Crystal record: GeCuSe2 (P4/mmm)

This crystal was built from SnCuSe2 (P4/mmm; itself made from AgSnS2 by substitution) by replacing Sn by Ge.

How was it computed?
The geometry is from PBEsol (420 eV cutoff) under symmetry constraints. Values from the machine-learned potential MACE-MPA-0 and r2SCAN follow a separate relaxation.

Computing times, on virtual CPUs of a shared Intel Xeon (Granite Rapids) server
Method | k-points | One run
PBEsol | 9×9×7 | 26 s on 1 CPU
r2SCAN | 9×9×7 | 60 s on 1 CPU
MACE-MPA-0 | n/a | under 1 s on 1 CPU
One run is the wall time to compute the 4-atom cell from scratch, at fixed geometry with those k-points, plus any analysis of its bands, orbitals and charges, which differs between methods.

A machine-learned potential finds that this structure, once disturbed, distorts and gains at least 28 meV per atom. The density of states is a broadened average over interpolated bands, and can be 20% or more from the value at the Fermi level itself. The Fermi velocity is from interpolated bands, which at times puts it 10 to 20% too low.

Where are the atoms?
The crystal is tetragonal, P4/mmm (No. 123), with a = 3.729 Å, c = 5.294 Å. Its sites are Cu 1a (0, 0, 0); Se 1b (0, 0, 1/2), 1c (1/2, 1/2, 0); Ge 1d (1/2, 1/2, 1/2).

What does the calculation predict?
Formation energy (eV/atom): PBEsol gives −0.122, MACE-MPA-0 gives −0.107, r2SCAN gives −0.098
Volume per atom (Å³): PBEsol gives 18.40, MACE-MPA-0 gives 19.63, r2SCAN gives 18.98
Bulk modulus (GPa): MACE-MPA-0 gives 67
Density of states at E_F (states/eV per atom): PBEsol gives 0.45, r2SCAN gives 0.46
Highest phonon at Γ (cm⁻¹): PBEsol gives 141, MACE-MPA-0 gives 120
Mean Fermi velocity (10⁵ m/s): PBEsol gives 5.8, r2SCAN gives 5.8

It has no band gap in PBEsol, and the states at the Fermi level are mainly Se p and Cu d.

What is known of its stability?
At 0 K, PBEsol finds no imaginary vibration at the zone centre, though MACE-MPA-0 finds it unstable, with imaginary vibration at the zone centre (down to 44i cm⁻¹).